Na3Gd3ZnSb4 (Cmc21)

The starting structure is that of Na3Ca3AlSb4 (P63mc), with Ca replaced by Gd, and Al replaced by Zn.

VASP relaxed the atoms and the lattice in PBE+U, with PBE PAW potentials (Na_pv, Zn, Sb, Gd), a 520 eV cutoff, Gaussian smearing of 0.1 eV, U = 6 eV on Gd f and 3×3×4 k-points along the computed cell's own vectors. The spins are collinear and spin–orbit coupling is left out, so no moment has an orbital part. An atom's moment is the part within a sphere round it, so the atoms' moments needn't add up to the cell's. In a test, a search of spin orders like the one below ended with antiparallel spins for three in four known antiferromagnets, and with parallel ones for seven in eight ferromagnets.

Computing times, on virtual CPUs of a shared server
Method | k-points | Work | Runs | Total CPU time
PBE+U (VASP) | 3×3×4 | 1 cell of 22 atoms, relaxed | 8 | 37 h
A total includes any relaxation, mostly from another method's geometry, and further runs for band edges, spin states, other properties or references, whose cells and meshes can differ.

The relaxed crystal lies within 0.1 Å of the higher symmetry P63mc. In a test of crystals so near a higher symmetry, about one in twenty had stopped over 1 meV per atom short of its minimum. The PBE+U formation energy is against the pure elements, each relaxed by the same method, and has no fitted corrections. In a test on known compounds, such values lay typically 0.05 eV per atom from measured enthalpies, and over 0.18 in one case of ten. It doesn't show whether the crystal is stable against other compounds.

The crystal is orthorhombic, Cmc21 (No. 36), with a = 10.150 Å, b = 17.562 Å, c = 7.056 Å. These and the sites are of the conventional cell, and the computed one has 22 atoms.

Element | Site | Position | Spin moment in PBE+U (μB)
Na | 8b | 0.2133, 0.0712, 0.0106 | 0.00
Na | 4a | 0, 0.1414, 0.5134 | 0.00
Zn | 4a | 0, 0.6670, 0.3863 | 0.00
Sb | 8b | 0.2807, 0.0935, 0.4859 | 0.00
Sb | 4a | 0, 0.1866, 0.9842 | −0.02
Sb | 4a | 0, 0.3336, 0.4915 | −0.02
Gd | 8b | 0.2347, 0.2546, 0.2390 | 7.00
Gd | 4a | 0, 0.4914, 0.2390 | −7.01

Net spin moment of the 22-atom cell: PBE+U gives 14.70 μB
Formation energy: PBE+U gives −0.648 eV/atom
Volume: PBE+U gives 28.59 Å³ per atom

In PBE+U the state given has antiparallel spins that don't cancel, and no gap or one of under 0.1 eV. Its spins started with sizes of 7 μB on Gd. The crystal was first relaxed from a start with parallel spins, and two other patterns of signs were then tried at that geometry. The lower lay 4 meV per atom of Gd below the first state, so it was relaxed in its turn and is the one given. The first had parallel spins, with a net moment of 43.85 μB for this cell. So small a difference leaves the true order open. The relaxation kept the symmetry of the atoms and their starting spins. Any distortions of under 0.02 Å were then averaged out. The crystal started in the space group P63mc and ended in Cmc21. That change may belong to this one state at 0 K, and need not be seen in a sample.